Tetragonal NaAgCdSiO4 from first principles

This crystal was built from Li2CdPbO4 (I-42m) by replacing Li by Ag, then replacing 50% of the Ag by Na in an ordered pattern, then replacing Pb by Si.

Structure relaxed by r2SCAN in our DFT code. Also run on that structure: G0W0@r2SCAN (VASP) and RPA@r2SCAN (VASP). Relaxed separately: PBEsol (our DFT code).

Computing times, on virtual CPUs of a shared AMD EPYC server
Method | k-points | One run
r2SCAN (our DFT code) | 10×10×10 | 2.6 min on 1 CPU
PBEsol (our DFT code) | 10×10×10 | 95 s on 1 CPU
r2SCAN (our DFT code, second run) | 10×10×10 | 80 s on 1 CPU
HSE06 (our DFT code) | 10×10×10 | 68 s on 12 CPUs
G0W0@r2SCAN (VASP) | 4×4×4 | not given
evGW0@PBEsol (VASP) | 4×4×4 | not given
RPA@r2SCAN (VASP) | n/a | not given
One run is the wall time to compute the 8-atom cell from scratch, at fixed geometry with those k-points, plus any analysis of its bands, orbitals and charges, which differs between methods. The RPA's time for a cell covers about twenty starts of its program, on the primitive cell and several k-meshes, which count as one run.

The G0W0@r2SCAN gap is rough, as its basis and k-mesh aren't fully converged. The RPA's numerical error is about 5 meV per atom in a crystal with a clear gap and 15 in one without, or at times three times that, so it doesn't resolve smaller differences.

The crystal is tetragonal, I-4 (No. 82), with a = 4.666 Å, c = 10.130 Å. Its sites are Na 2d (1/2, 0, 1/4); Ag 2c (0, 1/2, 1/4); O 8g (0.306, 0.292, 0.4045); Cd 2b (0, 0, 1/2); Si 2a (0, 0, 0). Na has 4 O at 2.26 Å; Cd has 4 O at 2.20 Å; Si has 4 O at 1.64 Å.

At 0 K, r2SCAN finds no imaginary vibration at the zone centre.

Property | Method and value
Band gap (eV) | r2SCAN gives 1.32, G0W0@r2SCAN gives 2.74, PBEsol gives 0.85
Formation energy (eV/atom) | r2SCAN gives −1.832, PBEsol gives −1.668, RPA@r2SCAN gives −1.851
Volume per atom (Å³) | r2SCAN gives 13.78, PBEsol gives 13.70
Bulk modulus (GPa) | PBEsol gives 93
Harmonic-mean electron mass (m_e) | r2SCAN gives 0.391, PBEsol gives 0.375
Harmonic-mean hole mass (m_e) | r2SCAN gives 3.21, PBEsol gives 3.21

In r2SCAN the gap is indirect; the valence edge is mainly O p and Ag d. The self-consistent evGW0@PBEsol in the program VASP gives a band gap of 2.73 eV.